Relaxed structures: Ba2AuSb

The amount of Sr in Ba2AuSb was varied, by putting it in place of one Ba atom in cells of 32, 16 and 8 atoms. In each cell the atoms and the lattice relaxed.

Ba2AuSb (P4/mmm), relaxed in LDA (GPAW):
{"group": "P4/mmm", "cell": {"a": 5.629, "c": 4.098}, "sites": [["Au", "1a", 0, 0, 0], ["Ba", "2e", 0, 0.5, 0.5], ["Sb", "1c", 0.5, 0.5, 0]]}

Ba2AuSb (P4/mmm), relaxed in revTPSS (VASP):
{"group": "P4/mmm", "cell": {"a": 5.743, "c": 4.175}, "sites": [["Au", "1a", 0, 0, 0], ["Ba", "2e", 0, 0.5, 0.5], ["Sb", "1c", 0.5, 0.5, 0]]}

Ba2AuSb (P4/mmm), relaxed in HISS (our DFT code):
{"group": "P4/mmm", "cell": {"a": 5.796, "c": 4.232}, "sites": [["Au", "1a", 0, 0, 0], ["Ba", "2e", 0, 0.5, 0.5], ["Sb", "1c", 0.5, 0.5, 0]]}

Sr substituting for Ba in Ba2AuSb (P4/mmm), 6.25% Sr, relaxed in r2SCAN (our DFT code):
{"group": "Immm", "cell": {"a": 11.547, "b": 11.629, "c": 16.747}, "sites": [["Au", "8l", 0, 0.2441, 0.1212], ["Au", "8l", 0, 0.251, 0.3737], ["Ba", "2b", 0, 0.5, 0.5], ["Ba", "2c", 0, 0, 0.5], ["Ba", "2d", 0, 0.5, 0], ["Ba", "4i", 0, 0, 0.2488], ["Ba", "4j", 0, 0.5, 0.2511], ["Ba", "8k", 0.25, 0.25, 0.25], ["Ba", "8n", 0.2482, 0.2499, 0], ["Sb", "8m", 0.2451, 0, 0.1229], ["Sb", "8m", 0.2498, 0, 0.3743], ["Sr", "2a", 0, 0, 0]]}

Sr substituting for Ba in Ba2AuSb (P4/mmm), 6.25% Sr, relaxed in PBEsol (our DFT code):
{"group": "Immm", "cell": {"a": 11.319, "b": 11.396, "c": 16.442}, "sites": [["Au", "8l", 0, 0.2434, 0.1217], ["Au", "8l", 0, 0.2505, 0.3745], ["Ba", "2b", 0, 0.5, 0.5], ["Ba", "2c", 0, 0, 0.5], ["Ba", "2d", 0, 0.5, 0], ["Ba", "4i", 0, 0, 0.2492], ["Ba", "4j", 0, 0.5, 0.2514], ["Ba", "8k", 0.25, 0.25, 0.25], ["Ba", "8n", 0.2489, 0.2502, 0], ["Sb", "8m", 0.2451, 0, 0.1229], ["Sb", "8m", 0.2499, 0, 0.3744], ["Sr", "2a", 0, 0, 0]]}

Sr substituting for Ba in Ba2AuSb (P4/mmm), 6.25% Sr, relaxed in HSE06 (our DFT code):
{"group": "Immm", "cell": {"a": 11.556, "b": 11.626, "c": 16.801}, "sites": [["Au", "8l", 0, 0.2492, 0.374], ["Au", "8l", 0, 0.2557, 0.1216], ["Ba", "2a", 0, 0, 0], ["Ba", "2b", 0, 0.5, 0.5], ["Ba", "2c", 0, 0, 0.5], ["Ba", "4i", 0, 0, 0.2507], ["Ba", "4j", 0, 0.5, 0.2489], ["Ba", "8k", 0.25, 0.25, 0.25], ["Ba", "8n", 0.2485, 0.2503, 0], ["Sb", "8m", 0.2453, 0.5, 0.1231], ["Sb", "8m", 0.2497, 0.5, 0.3744], ["Sr", "2d", 0, 0.5, 0]]}

Sr substituting for Ba in Ba2AuSb (P4/mmm), 6.25% Sr, relaxed in HISS (our DFT code):
{"group": "Immm", "cell": {"a": 11.545, "b": 11.617, "c": 16.817}, "sites": [["Au", "8l", 0, 0.2446, 0.1218], ["Au", "8l", 0, 0.2506, 0.374], ["Ba", "2b", 0, 0.5, 0.5], ["Ba", "2c", 0, 0, 0.5], ["Ba", "2d", 0, 0.5, 0], ["Ba", "4i", 0, 0, 0.249], ["Ba", "4j", 0, 0.5, 0.2506], ["Ba", "8k", 0.25, 0.25, 0.25], ["Ba", "8n", 0.2486, 0.2498, 0], ["Sb", "8m", 0.2452, 0, 0.1231], ["Sb", "8m", 0.2497, 0, 0.3744], ["Sr", "2a", 0, 0, 0]]}

Sr substituting for Ba in Ba2AuSb (P4/mmm), 12.5% Sr, relaxed in r2SCAN (our DFT code):
{"group": "Immm", "cell": {"a": 8.352, "b": 11.47, "c": 11.634}, "sites": [["Au", "8m", 0.2374, 0, 0.2547], ["Ba", "2a", 0, 0, 0], ["Ba", "2b", 0, 0.5, 0.5], ["Ba", "2d", 0, 0.5, 0], ["Ba", "8l", 0, 0.2499, 0.2503], ["Sb", "8n", 0.2465, 0.2448, 0.5], ["Sr", "2c", 0, 0, 0.5]]}

Sr substituting for Ba in Ba2AuSb (P4/mmm), 12.5% Sr, relaxed in PBEsol (our DFT code):
{"group": "Immm", "cell": {"a": 8.189, "b": 11.261, "c": 11.405}, "sites": [["Au", "8m", 0.2364, 0, 0.256], ["Ba", "2a", 0, 0, 0], ["Ba", "2b", 0, 0.5, 0.5], ["Ba", "2d", 0, 0.5, 0], ["Ba", "8l", 0, 0.2509, 0.2497], ["Sb", "8n", 0.2459, 0.2448, 0.5], ["Sr", "2c", 0, 0, 0.5]]}

Sr substituting for Ba in Ba2AuSb (P4/mmm), 12.5% Sr, relaxed in HSE06 (our DFT code):
{"group": "Immm", "cell": {"a": 8.389, "b": 11.479, "c": 11.624}, "sites": [["Au", "8m", 0.2379, 0, 0.255], ["Ba", "2a", 0, 0, 0], ["Ba", "2b", 0, 0.5, 0.5], ["Ba", "2d", 0, 0.5, 0], ["Ba", "8l", 0, 0.25, 0.2505], ["Sb", "8n", 0.2466, 0.2449, 0.5], ["Sr", "2c", 0, 0, 0.5]]}

Sr substituting for Ba in Ba2AuSb (P4/mmm), 12.5% Sr, relaxed in HISS (our DFT code):
{"group": "Immm", "cell": {"a": 8.401, "b": 11.466, "c": 11.616}, "sites": [["Au", "8m", 0.2382, 0, 0.255], ["Ba", "2a", 0, 0, 0], ["Ba", "2b", 0, 0.5, 0.5], ["Ba", "2d", 0, 0.5, 0], ["Ba", "8l", 0, 0.2503, 0.2504], ["Sb", "8n", 0.2466, 0.2447, 0.5], ["Sr", "2c", 0, 0, 0.5]]}

Sr substituting for Ba in Ba2AuSb (P4/mmm), 25% Sr, relaxed in r2SCAN (our DFT code):
8
Lattice="0 -5.8308 -4.1428 -5.6805 0 -4.1428 5.6805 0 -4.1428" pbc="T T T"
Ba 0 -2.915 -6.214
Sb -2.84 -2.915 -4.143
Sb 2.84 -2.915 -4.143
Au 0 0 -4.143
Sr 0 -2.915 -2.071
Ba -2.84 0 -2.071
Ba 2.84 0 -2.071
Au 0 0 0

Sr substituting for Ba in Ba2AuSb (P4/mmm), 25% Sr, relaxed in PBEsol (our DFT code):
8
Lattice="0 -5.712 -4.0658 -5.586 0 -4.0658 5.586 0 -4.0658" pbc="T T T"
Ba 0 -2.856 -6.099
Sb -2.793 -2.856 -4.066
Sb 2.793 -2.856 -4.066
Au 0 0 -4.066
Sr 0 -2.856 -2.033
Ba -2.793 0 -2.033
Ba 2.793 0 -2.033
Au 0 0 0

Sr substituting for Ba in Ba2AuSb (P4/mmm), 25% Sr, relaxed in LDA (GPAW):
8
Lattice="0 -5.6533 -4.0288 -5.5273 0 -4.0288 5.5273 0 -4.0288" pbc="T T T"
Ba 0 -2.827 -6.043
Sb -2.764 -2.827 -4.029
Sb 2.764 -2.827 -4.029
Au 0 0 -4.029
Sr 0 -2.827 -2.014
Ba -2.764 0 -2.014
Ba 2.764 0 -2.014
Au 0 0 0

Sr substituting for Ba in Ba2AuSb (P4/mmm), 25% Sr, relaxed in revTPSS (VASP):
8
Lattice="0 -5.7683 -4.1063 -5.6466 0 -4.1063 5.6466 0 -4.1063" pbc="T T T"
Ba 0 -2.884 -6.159
Sb -2.823 -2.884 -4.106
Sb 2.823 -2.884 -4.106
Au 0 0 -4.106
Sr 0 -2.884 -2.053
Ba -2.823 0 -2.053
Ba 2.823 0 -2.053
Au 0 0 0

Sr substituting for Ba in Ba2AuSb (P4/mmm), 25% Sr, relaxed in HSE06 (our DFT code):
8
Lattice="0 -5.8218 -4.1565 -5.6936 0 -4.1565 5.6936 0 -4.1565" pbc="T T T"
Ba 0 -2.911 -6.235
Sb -2.847 -2.911 -4.156
Sb 2.847 -2.911 -4.156
Au 0 0 -4.156
Sr 0 -2.911 -2.078
Ba -2.847 0 -2.078
Ba 2.847 0 -2.078
Au 0 0 0

Sr substituting for Ba in Ba2AuSb (P4/mmm), 25% Sr, relaxed in HISS (our DFT code):
8
Lattice="0 -5.8199 -4.1612 -5.6884 0 -4.1612 5.6884 0 -4.1612" pbc="T T T"
Ba 0 -2.91 -6.242
Sb -2.844 -2.91 -4.161
Sb 2.844 -2.91 -4.161
Au 0 0 -4.161
Sr 0 -2.91 -2.081
Ba -2.844 0 -2.081
Ba 2.844 0 -2.081
Au 0 0 0
